Relaxed structures: ZrTiO4

One point defect at a time was put into ZrTiO4: O vacancy (next to 2 Ti and 1 Zr); Zr vacancy. The perfect cell has 36 atoms. Its lattice was held, and the atoms relaxed.

ZrTiO4 (I41md), relaxed in r2SCAN:
{"group": "I4_1md", "cell": {"a": 6.696, "c": 6.219}, "sites": [["O", "8b", 0, 0.3036, 0.5131], ["O", "8b", 0, 0.3085, 0.9823], ["Ti", "4a", 0, 0, 0.4998], ["Zr", "4a", 0, 0, 0.9994]]}

A neutral O vacancy (next to 2 Ti and 1 Zr) in ZrTiO4 (I41md), 36-atom cell, spin-polarized, relaxed in r2SCAN:
35
Lattice="-6.6958 0 0 0 -6.6958 0 -3.3479 -3.3479 9.3284" pbc="T T T"
Ti -3.348 -0.015 0
O -6.696 -5.468 0.085
Ti -6.696 -6.885 1.308
O -4.726 -6.689 1.514
O -1.97 -6.689 1.514
Zr -3.348 -3.361 1.605
O -5.44 -3.347 1.71
O -1.256 -3.347 1.71
O -6.696 -7.781 3.047
Zr -3.348 -6.691 3.117
Ti -6.696 -2.951 3.127
O -3.348 -4.638 3.192
O -3.348 -2.049 3.201
O -7.977 -3.327 4.53
O -5.415 -3.327 4.53
Ti -3.348 -3.351 4.633
O -4.672 -6.636 4.724
O -2.023 -6.636 4.724
Zr -6.696 -6.883 4.939
O -3.348 -8.676 6.075
O -3.348 -4.641 6.109
Ti -3.348 -6.672 6.241
Zr -6.696 -3.457 6.224
O -6.696 -8.075 6.432
O -6.696 -5.465 6.359
Zr -3.348 -3.279 7.63
O -8.735 -6.725 7.723
O -4.657 -6.725 7.723
O -7.993 -3.373 7.845
O -5.399 -3.373 7.845
Ti -6.696 -6.7 7.936
O -6.696 -8.016 9.304
Zr -3.348 -6.792 9.326
O -6.696 -5.372 9.307
O -3.348 -4.693 9.298

A neutral O vacancy (next to 2 Ti and 1 Zr) in ZrTiO4 (I41md), 36-atom cell, spin-polarized, relaxed in PBEsol:
35
Lattice="-6.68 0 0 0 -6.68 0 -3.34 -3.34 9.2804" pbc="T T T"
Zr 0 -3.427 0
Ti -3.34 -0.022 0.003
O -6.68 -5.447 0.101
Ti -6.68 -6.889 1.291
O -4.707 -6.687 1.488
O -1.973 -6.687 1.488
Zr -3.34 -3.333 1.595
O -5.425 -3.326 1.7
O -1.255 -3.326 1.7
O -6.68 -7.75 3.034
Zr -3.34 -6.676 3.096
Ti -6.68 -2.935 3.114
O -3.34 -4.627 3.171
O -3.34 -2.038 3.196
O -7.966 -3.323 4.512
O -5.394 -3.323 4.512
Ti -3.34 -3.352 4.611
O -4.664 -6.609 4.701
O -2.016 -6.609 4.701
Zr -6.68 -6.884 4.922
O -3.34 -8.646 6.012
O -3.34 -4.637 6.104
Ti -3.34 -6.638 6.207
Zr -6.68 -3.458 6.19
O -6.68 -5.456 6.338
O -6.68 -8.073 6.424
Zr -3.34 -3.227 7.593
O -8.705 -6.732 7.671
O -4.655 -6.732 7.671
O -7.974 -3.358 7.822
O -5.387 -3.358 7.822
Ti -6.68 -6.704 7.893
O -6.68 -5.348 9.245
O -3.34 -4.684 9.208
O -6.68 -8.013 9.273

A neutral Zr vacancy in ZrTiO4 (I41md), 36-atom cell, spin-polarized, relaxed in r2SCAN:
35
Lattice="-6.6958 0 0 0 -6.6958 0 -3.3479 -3.3479 9.3284" pbc="T T T"
O -6.696 -5.4 0.082
Zr -6.696 -3.348 0.092
O -6.696 -1.296 0.082
O -4.679 -6.696 1.445
O -2.017 -6.696 1.445
Zr -3.348 -3.348 1.476
Ti -6.696 -6.696 1.672
O -5.398 -3.348 1.699
O -1.298 -3.348 1.699
O -6.696 -5.303 2.877
O -6.696 -1.392 2.877
Zr -3.348 -6.696 2.97
O -3.348 -4.643 3.231
Ti -6.696 -3.348 3.178
O -3.348 -2.052 3.231
O -8.024 -3.348 4.573
O -5.368 -3.348 4.573
Ti -3.348 -3.348 4.645
O -4.472 -6.696 4.803
O -2.224 -6.696 4.803
O -3.348 -8.706 6.134
O -3.348 -4.685 6.134
Zr -6.696 -3.348 6.189
O -6.696 -8.015 6.395
Ti -3.348 -6.696 6.417
O -6.696 -5.377 6.395
Ti -6.696 -6.696 7.591
O -8.731 -6.696 7.753
O -4.66 -6.696 7.753
Zr -3.348 -3.348 7.847
O -7.98 -3.348 7.854
O -5.412 -3.348 7.854
O -6.696 -8.053 9.292
O -6.696 -5.339 9.292
Ti -6.696 -3.348 9.271

A neutral Zr vacancy in ZrTiO4 (I41md), 36-atom cell, spin-polarized, relaxed in PBEsol:
35
Lattice="-6.68 0 0 0 -6.68 0 -3.34 -3.34 9.2804" pbc="T T T"
Zr -6.68 -3.34 0.02
O -6.68 -5.388 0.094
O -6.68 -1.292 0.094
O -4.667 -6.68 1.463
O -2.013 -6.68 1.463
Zr -3.34 -3.34 1.495
Ti -6.68 -6.68 1.681
O -5.385 -3.34 1.663
O -1.295 -3.34 1.663
O -6.68 -5.264 2.854
O -6.68 -1.416 2.854
Zr -3.34 -6.68 3.056
Ti -6.68 -3.34 3.133
O -3.34 -4.621 3.202
O -3.34 -2.059 3.202
O -8.012 -3.34 4.55
O -5.348 -3.34 4.55
Ti -3.34 -3.34 4.64
O -4.512 -6.68 4.778
O -2.168 -6.68 4.778
O -3.34 -8.704 6.116
O -3.34 -4.656 6.116
Zr -6.68 -3.34 6.154
Ti -3.34 -6.68 6.254
O -6.68 -8.006 6.369
O -6.68 -5.354 6.369
Ti -6.68 -6.68 7.561
O -8.698 -6.68 7.697
O -4.662 -6.68 7.697
O -7.96 -3.34 7.829
O -5.4 -3.34 7.829
Zr -3.34 -3.34 7.796
O -6.68 -8.041 9.246
O -6.68 -5.319 9.246
Ti -6.68 -3.34 9.267
